Relaxed structures: Mn5Ni

Films of Mn5Ni with (10-10) faces were cut to different thicknesses. Each has the bulk's composition, and bare surfaces. Indices refer to the conventional cell of the ordered crystal (P-62m). On the hexagonal axes of the simpler crystal in which Mn and Ni aren't told apart, (10-10) is of the type {11-20}. The in-plane lattice was held at the bulk's, and all atoms relaxed.

Mn5Ni (P-62m), relaxed in PBEsol:
{"group": "P-62m", "cell": {"a": 4.264, "c": 3.911}, "sites": [["Mn", "2c", "1/3", "2/3", 0], ["Mn", "3g", 0, 0.3342, 0.5], ["Ni", "1a", 0, 0, 0]]}

The (10-10) surface of Mn5Ni (P-62m), 3.7 Å film, relaxed in PBEsol:
6
Lattice="4.2642 0 0 0 3.911 0 0 0 15.468" pbc="T T F"
Mn 0.794 0 6.614
Mn 1.998 1.956 6.662
Ni 2.935 0 7.734
Mn 0.008 1.956 7.734
Mn 1.998 1.956 8.806
Mn 0.794 0 8.854

The (10-10) surface of Mn5Ni (P-62m), 3.7 Å film, relaxed in r2SCAN:
6
Lattice="4.2747 0 0 0 3.9237 0 0 0 15.468" pbc="T T F"
Mn 0.802 0 6.617
Mn 1.992 1.962 6.666
Ni 2.949 0 7.734
Mn 0.013 1.962 7.734
Mn 1.992 1.962 8.803
Mn 0.802 0 8.851

The (10-10) surface of Mn5Ni (P-62m), 7.4 Å film, spin-polarized, relaxed in PBEsol (doubtful):
12
Lattice="4.2642 0 0 0 3.911 0 0 0 19.1606" pbc="T T F"
Mn 2.587 1.956 6.362
Mn 0.183 0 6.459
Ni 2.212 0 7.691
Mn 0.646 1.956 7.732
Mn 0.044 0 9.011
Mn 2.858 1.956 8.968
Mn 2.176 0 10.149
Mn 0.726 1.956 10.192
Mn 2.778 1.956 11.429
Ni 0.079 0 11.47
Mn 2.315 0 12.701
Mn 0.455 1.956 12.798

The (10-10) surface of Mn5Ni (P-62m), 11.1 Å film, spin-polarized, relaxed in PBEsol (doubtful):
18
Lattice="4.2642 0 0 0 3.911 0 0 0 22.8532" pbc="T T F"
Mn 0.186 0 6.437
Mn 2.583 1.956 6.351
Ni 2.209 0 7.68
Mn 0.645 1.956 7.712
Mn 0.023 0 9.008
Mn 2.848 1.956 8.985
Mn 2.153 0 10.182
Mn 0.722 1.956 10.195
Ni 0.011 0 11.427
Mn 2.838 1.956 11.427
Mn 2.153 0 12.672
Mn 0.722 1.956 12.658
Mn 0.023 0 13.846
Mn 2.848 1.956 13.868
Mn 0.645 1.956 15.142
Ni 2.209 0 15.173
Mn 0.186 0 16.416
Mn 2.583 1.956 16.502

The (10-10) surface of Mn5Ni (P-62m), 14.8 Å film, spin-polarized, relaxed in PBEsol (doubtful):
24
Lattice="4.2642 0 0 0 3.911 0 0 0 26.5457" pbc="T T F"
Mn 2.565 1.956 6.334
Mn 0.161 0 6.452
Ni 2.202 0 7.676
Mn 0.644 1.956 7.715
Mn 0.023 0 9.005
Mn 2.849 1.956 8.973
Mn 2.158 0 10.179
Mn 0.727 1.956 10.194
Ni 0.015 0 11.427
Mn 2.845 1.956 11.408
Mn 2.149 0 12.662
Mn 0.718 1.956 12.664
Mn 0.017 0 13.884
Mn 2.85 1.956 13.882
Ni 2.147 0 15.119
Mn 0.713 1.956 15.137
Mn 0.026 0 16.367
Mn 2.859 1.956 16.352
Mn 2.155 0 17.541
Mn 0.716 1.956 17.573
Mn 2.776 1.956 18.831
Ni 0.07 0 18.87
Mn 2.293 0 20.093
Mn 0.433 1.956 20.211
